Relaxed structures: PbO

In PbO, one Pb atom in 16 was replaced by Ge or In. All runs used one cell of 32 atoms, in which the atoms and the lattice relaxed.

PbO (P4/nmm), relaxed in vdW-DF3-opt1 (Quantum ESPRESSO):
{"group": "P4/nmm", "origin": 2, "cell": {"a": 4.004, "c": 4.969}, "sites": [["O", "2a", 0.25, 0.75, 0], ["Pb", "2c", 0.25, 0.25, 0.2385]]}

Ge substituting for Pb in PbO (P4/nmm), 1 in 16, relaxed in r2SCAN+rVV10 (VASP):
{"group": "I4mm", "cell": {"a": 11.198, "c": 9.929}, "sites": [["Ge", "2a", 0, 0, 0.7818], ["O", "8c", 0.1164, 0.1164, 0.87], ["O", "8c", 0.1251, 0.1251, 0.3708], ["O", "16e", 0.1256, 0.3724, 0.8765], ["Pb", "2a", 0, 0, 0.2505], ["Pb", "4b", 0, 0.5, 0.2575], ["Pb", "8c", 0.2475, 0.2475, 0.7538], ["Pb", "8d", 0, 0.2452, 0.4958], ["Pb", "8d", 0, 0.2483, 0.9947]]}

Ge substituting for Pb in PbO (P4/nmm), 1 in 16, relaxed in rev-vdW-DF2 (VASP):
{"group": "I4mm", "cell": {"a": 11.318, "c": 10.029}, "sites": [["Ge", "2a", 0, 0, 0.7812], ["O", "8c", 0.1169, 0.1169, 0.8705], ["O", "8c", 0.1251, 0.1251, 0.3706], ["O", "16e", 0.1256, 0.3726, 0.8766], ["Pb", "2a", 0, 0, 0.2512], ["Pb", "4b", 0, 0.5, 0.2584], ["Pb", "8c", 0.2474, 0.2474, 0.7547], ["Pb", "8d", 0, 0.2455, 0.4946], ["Pb", "8d", 0, 0.2482, 0.9941]]}

Ge substituting for Pb in PbO (P4/nmm), 1 in 16, relaxed in vdW-DF3-opt1 (Quantum ESPRESSO):
{"group": "I4mm", "cell": {"a": 11.242, "c": 9.879}, "sites": [["Ge", "2a", 0, 0, 0.7793], ["O", "8c", 0.1171, 0.1171, 0.8699], ["O", "8c", 0.1251, 0.1251, 0.3711], ["O", "16e", 0.1257, 0.3727, 0.8766], ["Pb", "2a", 0, 0, 0.2505], ["Pb", "4b", 0, 0.5, 0.2571], ["Pb", "8c", 0.2477, 0.2477, 0.7535], ["Pb", "8d", 0, 0.2456, 0.4962], ["Pb", "8d", 0, 0.2481, 0.995]]}

In substituting for Pb in PbO (P4/nmm), 1 in 16, spin-polarized, relaxed in r2SCAN+rVV10 (VASP):
{"group": "I4mm", "cell": {"a": 11.282, "c": 9.908}, "sites": [["In", "2a", 0, 0, 0.7816], ["O", "8c", 0.1241, 0.1241, 0.8756], ["O", "8c", 0.1249, 0.1249, 0.3707], ["O", "16e", 0.1253, 0.3746, 0.375], ["Pb", "2a", 0, 0, 0.2508], ["Pb", "4b", 0, 0.5, 0.2557], ["Pb", "8c", 0.2488, 0.2488, 0.7542], ["Pb", "8d", 0, 0.2464, 0.4938], ["Pb", "8d", 0, 0.2519, 0.9949]]}

In substituting for Pb in PbO (P4/nmm), 1 in 16, spin-polarized, relaxed in rev-vdW-DF2 (VASP):
{"group": "I4mm", "cell": {"a": 11.398, "c": 9.995}, "sites": [["In", "2a", 0, 0, 0.7811], ["O", "8c", 0.124, 0.124, 0.8759], ["O", "8c", 0.1249, 0.1249, 0.3705], ["O", "16e", 0.1254, 0.3746, 0.375], ["Pb", "2a", 0, 0, 0.2513], ["Pb", "4b", 0, 0.5, 0.2564], ["Pb", "8c", 0.2487, 0.2487, 0.7549], ["Pb", "8d", 0, 0.2463, 0.4931], ["Pb", "8d", 0, 0.2519, 0.9943]]}
